Relaxed structures: Sc3Pt2Al

In Sc3Pt2Al, one Al atom in 6 was replaced by Ga or Cd. All runs used one cell of 36 atoms, in which the atoms and the lattice relaxed.

Sc3Pt2Al (C2/m), relaxed in r2SCAN:
{"group": "C2/m", "cell": {"a": 15.131, "b": 3.584, "c": 4.369, "beta": 106.78}, "sites": [["Al", "2d", 0, 0.5, 0.5], ["Pt", "4i", 0.1366, 0.5, 0.1362], ["Sc", "2a", 0, 0, 0], ["Sc", "4i", 0.1766, 0, 0.6764]]}

Sc3Pt2Al (C2/m), relaxed in PBEsol:
{"group": "C2/m", "cell": {"a": 15.041, "b": 3.544, "c": 4.343, "beta": 106.77}, "sites": [["Al", "2d", 0, 0.5, 0.5], ["Pt", "4i", 0.137, 0.5, 0.1374], ["Sc", "2a", 0, 0, 0], ["Sc", "4i", 0.1766, 0, 0.6767]]}

Sc3Pt2Al (C2/m), relaxed in HSE06:
{"group": "C2/m", "cell": {"a": 15.118, "b": 3.55, "c": 4.433, "beta": 107.03}, "sites": [["Al", "2d", 0, 0.5, 0.5], ["Pt", "4i", 0.1367, 0.5, 0.1362], ["Sc", "2a", 0, 0, 0], ["Sc", "4i", 0.1765, 0, 0.6764]]}

Ga substituting for Al in Sc3Pt2Al (C2/m), 1 in 6, relaxed in r2SCAN:
{"group": "C2/m", "cell": {"a": 15.166, "b": 10.71, "c": 8.734, "beta": 106.74}, "sites": [["Al", "2c", 0, 0, 0.5], ["Al", "4g", 0, 0.3372, 0], ["Al", "4h", 0, 0.3284, 0.5], ["Ga", "2a", 0, 0, 0], ["Pt", "4i", 0.1389, 0, 0.8166], ["Pt", "4i", 0.1392, 0, 0.3229], ["Pt", "8j", 0.1359, 0.3319, 0.3177], ["Pt", "8j", 0.1363, 0.3319, 0.8188], ["Sc", "4i", 0.0002, 0.5, 0.7462], ["Sc", "4i", 0.1752, 0.5, 0.5872], ["Sc", "4i", 0.1757, 0.5, 0.0883], ["Sc", "8j", 0, 0.1642, 0.754], ["Sc", "8j", 0.1769, 0.1659, 0.0885], ["Sc", "8j", 0.1771, 0.1664, 0.5887]]}

Ga substituting for Al in Sc3Pt2Al (C2/m), 1 in 6, relaxed in PBEsol:
{"group": "C2/m", "cell": {"a": 15.071, "b": 10.591, "c": 8.683, "beta": 106.73}, "sites": [["Al", "2a", 0, 0, 0], ["Al", "4g", 0, 0.3285, 0], ["Al", "4h", 0, 0.3369, 0.5], ["Ga", "2c", 0, 0, 0.5], ["Pt", "4i", 0.1392, 0, 0.317], ["Pt", "4i", 0.1395, 0, 0.8228], ["Pt", "8j", 0.1363, 0.332, 0.8179], ["Pt", "8j", 0.1368, 0.332, 0.319], ["Sc", "4i", 0.0002, 0.5, 0.2465], ["Sc", "4i", 0.1753, 0.5, 0.0873], ["Sc", "4i", 0.1758, 0.5, 0.5884], ["Sc", "8j", 0, 0.1643, 0.2538], ["Sc", "8j", 0.1769, 0.1658, 0.5884], ["Sc", "8j", 0.1771, 0.1664, 0.0887]]}

Ga substituting for Al in Sc3Pt2Al (C2/m), 1 in 6, relaxed in HSE06:
{"group": "C2/m", "cell": {"a": 15.163, "b": 10.608, "c": 8.859, "beta": 107.0}, "sites": [["Al", "2c", 0, 0, 0.5], ["Al", "4g", 0, 0.3384, 0], ["Al", "4h", 0, 0.3289, 0.5], ["Ga", "2a", 0, 0, 0], ["Pt", "4i", 0.1386, 0, 0.8168], ["Pt", "4i", 0.139, 0, 0.3224], ["Pt", "8j", 0.1361, 0.3321, 0.3178], ["Pt", "8j", 0.1364, 0.3319, 0.8188], ["Sc", "4i", 0.0002, 0.5, 0.7462], ["Sc", "4i", 0.1753, 0.5, 0.5874], ["Sc", "4i", 0.1759, 0.5, 0.0882], ["Sc", "8j", 0, 0.1648, 0.2466], ["Sc", "8j", 0.1769, 0.1662, 0.0885], ["Sc", "8j", 0.177, 0.1665, 0.5885]]}

Cd substituting for Al in Sc3Pt2Al (C2/m), 1 in 6, relaxed in r2SCAN:
{"group": "C2/m", "cell": {"a": 15.174, "b": 10.725, "c": 8.785, "beta": 106.81}, "sites": [["Al", "2a", 0, 0, 0], ["Al", "4g", 0, 0.3347, 0], ["Al", "4h", 0, 0.3323, 0.5], ["Cd", "2c", 0, 0, 0.5], ["Pt", "4i", 0.139, 0, 0.3132], ["Pt", "4i", 0.1391, 0, 0.8258], ["Pt", "8j", 0.1361, 0.3328, 0.3189], ["Pt", "8j", 0.1366, 0.3324, 0.8177], ["Sc", "4i", 0.0004, 0.5, 0.7496], ["Sc", "4i", 0.1756, 0.5, 0.5878], ["Sc", "4i", 0.1757, 0.5, 0.0878], ["Sc", "8j", 0.0001, 0.1668, 0.7533], ["Sc", "8j", 0.1766, 0.1672, 0.0883], ["Sc", "8j", 0.1784, 0.168, 0.5893]]}

Cd substituting for Al in Sc3Pt2Al (C2/m), 1 in 6, relaxed in PBEsol:
{"group": "C2/m", "cell": {"a": 15.086, "b": 10.605, "c": 8.727, "beta": 106.8}, "sites": [["Al", "2a", 0, 0, 0], ["Al", "4g", 0, 0.3348, 0], ["Al", "4h", 0, 0.3327, 0.5], ["Cd", "2c", 0, 0, 0.5], ["Pt", "4i", 0.1392, 0, 0.3137], ["Pt", "4i", 0.1393, 0, 0.8256], ["Pt", "8j", 0.1365, 0.3328, 0.3191], ["Pt", "8j", 0.1369, 0.3324, 0.8179], ["Sc", "4i", 0.0005, 0.5, 0.7497], ["Sc", "4i", 0.1758, 0.5, 0.5881], ["Sc", "4i", 0.1759, 0.5, 0.0877], ["Sc", "8j", 0.0001, 0.1668, 0.7532], ["Sc", "8j", 0.1767, 0.1671, 0.0884], ["Sc", "8j", 0.1784, 0.1676, 0.5892]]}

Cd substituting for Al in Sc3Pt2Al (C2/m), 1 in 6, relaxed in HSE06:
{"group": "C2/m", "cell": {"a": 15.176, "b": 10.662, "c": 8.873, "beta": 106.98}, "sites": [["Al", "2a", 0, 0, 0], ["Al", "4g", 0, 0.335, 0], ["Al", "4h", 0, 0.3325, 0.5], ["Cd", "2c", 0, 0, 0.5], ["Pt", "4i", 0.1387, 0, 0.313], ["Pt", "4i", 0.1389, 0, 0.8257], ["Pt", "8j", 0.1358, 0.3327, 0.3188], ["Pt", "8j", 0.1365, 0.3323, 0.8176], ["Sc", "4i", 0.0006, 0.5, 0.7496], ["Sc", "4i", 0.1757, 0.5, 0.5875], ["Sc", "4i", 0.1758, 0.5, 0.0881], ["Sc", "8j", 0.0003, 0.1669, 0.754], ["Sc", "8j", 0.1765, 0.167, 0.0883], ["Sc", "8j", 0.1787, 0.1682, 0.5893]]}
